Relaxed structures: Ti2C

Films of Ti2C with (100) faces were cut to different thicknesses. Each has the bulk's composition, and bare surfaces. The in-plane lattice was held at the bulk's, and all atoms relaxed.

Ti2C (Pnma), relaxed in r2SCAN:
{"group": "Pnma", "cell": {"a": 10.119, "b": 3.131, "c": 5.016}, "sites": [["C", "4c", 0.1285, 0.75, 0.0533], ["Ti", "4c", 0.02, 0.25, 0.2405], ["Ti", "4c", 0.2274, 0.25, 0.8542]]}

Ti2C (Pnma), relaxed in PBEsol:
{"group": "Pnma", "cell": {"a": 9.926, "b": 3.086, "c": 5.041}, "sites": [["C", "4c", 0.1271, 0.75, 0.0771], ["Ti", "4c", 0.0092, 0.25, 0.2393], ["Ti", "4c", 0.2404, 0.25, 0.9025]]}

Ti2C (Pnma), relaxed in r2SCAN+D3(BJ)-ATM:
{"group": "Pnma", "cell": {"a": 10.084, "b": 3.122, "c": 4.996}, "sites": [["C", "4c", 0.1283, 0.75, 0.0533], ["Ti", "4c", 0.0199, 0.25, 0.2417], ["Ti", "4c", 0.2275, 0.25, 0.8542]]}

The (100) surface of Ti2C (Pnma), 5.0 Å film, relaxed in r2SCAN:
6
Lattice="3.1314 0 0 0 5.0152 0 0 0 17.774" pbc="T T F"
Ti 0.783 3.649 6.967
C 2.349 2.485 7.472
Ti 0.783 1.319 8.453
Ti 2.349 3.696 9.321
C 0.783 2.53 10.302
Ti 2.349 1.366 10.807

The (100) surface of Ti2C (Pnma), 5.0 Å film, relaxed in PBEsol:
6
Lattice="3.0857 0 0 0 5.0413 0 0 0 17.774" pbc="T T F"
Ti 0.771 3.69 6.999
C 2.314 2.501 7.494
Ti 0.771 1.34 8.445
Ti 2.314 3.701 9.329
C 0.771 2.54 10.28
Ti 2.314 1.351 10.775

The (100) surface of Ti2C (Pnma), 5.0 Å film, relaxed in r2SCAN+D3(BJ)-ATM:
6
Lattice="3.1232 0 0 0 4.9975 0 0 0 17.774" pbc="T T F"
Ti 0.781 3.642 6.967
C 2.342 2.475 7.473
Ti 0.781 1.311 8.453
Ti 2.342 3.687 9.321
C 0.781 2.522 10.301
Ti 2.342 1.355 10.807

The (100) surface of Ti2C (Pnma), 9.9 Å film, relaxed in r2SCAN:
12
Lattice="3.1314 0 0 0 5.0152 0 0 0 22.7353" pbc="T T F"
Ti 0.783 3.613 6.873
C 2.349 2.442 7.403
Ti 0.783 1.304 8.42
Ti 2.349 3.692 9.195
C 0.783 2.572 10.159
Ti 2.349 1.423 10.949
Ti 0.783 3.931 11.786
C 2.349 0.064 12.576
Ti 0.783 1.184 13.54
Ti 2.349 3.812 14.315
C 0.783 4.949 15.332
Ti 2.349 1.106 15.862

The (100) surface of Ti2C (Pnma), 9.9 Å film, relaxed in PBEsol:
12
Lattice="3.0857 0 0 0 5.0413 0 0 0 22.7353" pbc="T T F"
Ti 0.771 3.648 6.929
C 2.314 2.453 7.45
Ti 0.771 1.326 8.439
Ti 2.314 3.705 9.229
C 0.771 2.575 10.168
Ti 2.314 1.416 10.951
Ti 0.771 3.937 11.784
C 2.314 0.055 12.567
Ti 0.771 1.185 13.506
Ti 2.314 3.847 14.296
C 0.771 4.974 15.285
Ti 2.314 1.128 15.806

The (100) surface of Ti2C (Pnma), 9.9 Å film, relaxed in r2SCAN+D3(BJ)-ATM:
12
Lattice="3.1232 0 0 0 4.9975 0 0 0 22.7353" pbc="T T F"
Ti 0.781 3.607 6.882
C 2.342 2.433 7.411
Ti 0.781 1.295 8.428
Ti 2.342 3.683 9.203
C 0.781 2.562 10.161
Ti 2.342 1.414 10.95
Ti 0.781 3.913 11.786
C 2.342 0.063 12.575
Ti 0.781 1.184 13.532
Ti 2.342 3.794 14.307
C 0.781 4.931 15.324
Ti 2.342 1.108 15.853

The (100) surface of Ti2C (Pnma), 14.9 Å film, relaxed in r2SCAN:
18
Lattice="3.1314 0 0 0 5.0152 0 0 0 27.6966" pbc="T T F"
Ti 0.783 3.72 6.807
C 2.349 2.543 7.337
Ti 0.783 1.417 8.363
Ti 2.349 3.805 9.113
C 0.783 2.692 10.085
Ti 2.349 1.597 10.949
Ti 0.783 4.085 11.661
C 2.349 0.186 12.522
Ti 0.783 1.206 13.572
Ti 2.349 3.809 14.124
C 0.783 4.829 15.175
Ti 2.349 0.93 16.035
Ti 0.783 3.418 16.748
C 2.349 2.323 17.611
Ti 0.783 1.21 18.584
Ti 2.349 3.598 19.333
C 0.783 2.472 20.36
Ti 2.349 1.296 20.89

The (100) surface of Ti2C (Pnma), 14.9 Å film, relaxed in PBEsol:
18
Lattice="3.0857 0 0 0 5.0413 0 0 0 27.6966" pbc="T T F"
Ti 0.771 3.764 6.885
C 2.314 2.564 7.412
Ti 0.771 1.452 8.416
Ti 2.314 3.838 9.167
C 0.771 2.722 10.121
Ti 2.314 1.63 10.996
Ti 0.771 4.128 11.673
C 2.314 0.2 12.542
Ti 0.771 1.213 13.585
Ti 2.314 3.828 14.111
C 0.771 4.841 15.155
Ti 2.314 0.913 16.024
Ti 0.771 3.411 16.701
C 2.314 2.319 17.576
Ti 0.771 1.203 18.53
Ti 2.314 3.589 19.281
C 0.771 2.477 20.285
Ti 2.314 1.278 20.811

The (100) surface of Ti2C (Pnma), 14.9 Å film, relaxed in r2SCAN+D3(BJ)-ATM:
18
Lattice="3.1232 0 0 0 4.9975 0 0 0 27.6966" pbc="T T F"
Ti 0.781 3.716 6.827
C 2.342 2.536 7.355
Ti 0.781 1.41 8.38
Ti 2.342 3.799 9.131
C 0.781 2.683 10.097
Ti 2.342 1.59 10.959
Ti 0.781 4.066 11.672
C 2.342 0.185 12.528
Ti 0.781 1.208 13.572
Ti 2.342 3.789 14.124
C 0.781 4.813 15.169
Ti 2.342 0.931 16.025
Ti 0.781 3.408 16.738
C 2.342 2.315 17.6
Ti 0.781 1.199 18.565
Ti 2.342 3.587 19.316
C 0.781 2.461 20.341
Ti 2.342 1.281 20.87

The (100) surface of Ti2C (Pnma), 19.8 Å film, relaxed in r2SCAN:
24
Lattice="3.1314 0 0 0 5.0152 0 0 0 32.6579" pbc="T T F"
Ti 0.783 3.673 6.749
C 2.349 2.496 7.281
Ti 0.783 1.371 8.308
Ti 2.349 3.759 9.055
C 0.783 2.648 10.026
Ti 2.349 1.564 10.904
Ti 0.783 4.05 11.592
C 2.349 0.145 12.469
Ti 0.783 1.14 13.532
Ti 2.349 3.743 14.037
C 0.783 4.739 15.104
Ti 2.349 0.763 16.05
Ti 0.783 3.271 16.608
C 2.349 2.232 17.554
Ti 0.783 1.236 18.621
Ti 2.349 3.648 19.125
C 0.783 2.653 20.189
Ti 2.349 1.542 21.066
Ti 0.783 4.071 21.754
C 2.349 0.14 22.631
Ti 0.783 1.251 23.603
Ti 2.349 3.879 24.35
C 0.783 5.003 25.377
Ti 2.349 1.165 25.908

The (100) surface of Ti2C (Pnma), 19.8 Å film, relaxed in PBEsol:
24
Lattice="3.0857 0 0 0 5.0413 0 0 0 32.6579" pbc="T T F"
Ti 0.771 3.711 6.858
C 2.314 2.512 7.388
Ti 0.771 1.405 8.398
Ti 2.314 3.792 9.136
C 0.771 2.683 10.094
Ti 2.314 1.613 10.997
Ti 0.771 4.111 11.623
C 2.314 0.165 12.523
Ti 0.771 1.129 13.598
Ti 2.314 3.744 14.035
C 0.771 4.709 15.112
Ti 2.314 0.672 16.102
Ti 0.771 3.193 16.555
C 2.314 2.188 17.546
Ti 0.771 1.224 18.623
Ti 2.314 3.65 19.06
C 0.771 2.686 20.135
Ti 2.314 1.591 21.035
Ti 0.771 4.134 21.661
C 2.314 0.162 22.563
Ti 0.771 1.272 23.522
Ti 2.314 3.926 24.26
C 0.771 5.033 25.27
Ti 2.314 1.19 25.8

The (100) surface of Ti2C (Pnma), 19.8 Å film, relaxed in r2SCAN+D3(BJ)-ATM:
24
Lattice="3.1232 0 0 0 4.9975 0 0 0 32.6579" pbc="T T F"
Ti 0.781 3.668 6.777
C 2.342 2.489 7.308
Ti 0.781 1.363 8.334
Ti 2.342 3.751 9.082
C 0.781 2.638 10.046
Ti 2.342 1.555 10.923
Ti 0.781 4.031 11.611
C 2.342 0.143 12.484
Ti 0.781 1.141 13.542
Ti 2.342 3.723 14.046
C 0.781 4.721 15.107
Ti 2.342 0.761 16.05
Ti 0.781 3.26 16.608
C 2.342 2.222 17.551
Ti 0.781 1.224 18.612
Ti 2.342 3.64 19.116
C 0.781 2.642 20.174
Ti 2.342 1.532 21.047
Ti 0.781 4.054 21.735
C 2.342 0.139 22.612
Ti 0.781 1.253 23.576
Ti 2.342 3.862 24.324
C 0.781 4.987 25.35
Ti 2.342 1.169 25.881
